Relaxed structures: TiWO5

In TiWO5, every Ti atom was replaced by V or Hf. Each began in the structure of TiWO5, and the atoms and the lattice relaxed within its symmetry.

HfWO5 (Cc), held on the lattice of TiWO5, relaxed in PBE (VASP):
{"group": "Cc", "cell": {"a": 12.598, "b": 4.892, "c": 5.519, "beta": 103.89}, "sites": [["Hf", "4a", 0.1352, 0.2585, 0.2621], ["O", "4a", 0.106, 0.4112, 0.9335], ["O", "4a", 0.2159, 0.0872, 0.6337], ["O", "4a", 0.3027, 0.4344, 0.3828], ["O", "4a", 0.3966, 0.0556, 0.0343], ["O", "4a", 0.4877, 0.4056, 0.7462], ["W", "4a", 0.3559, 0.2546, 0.7575]]}
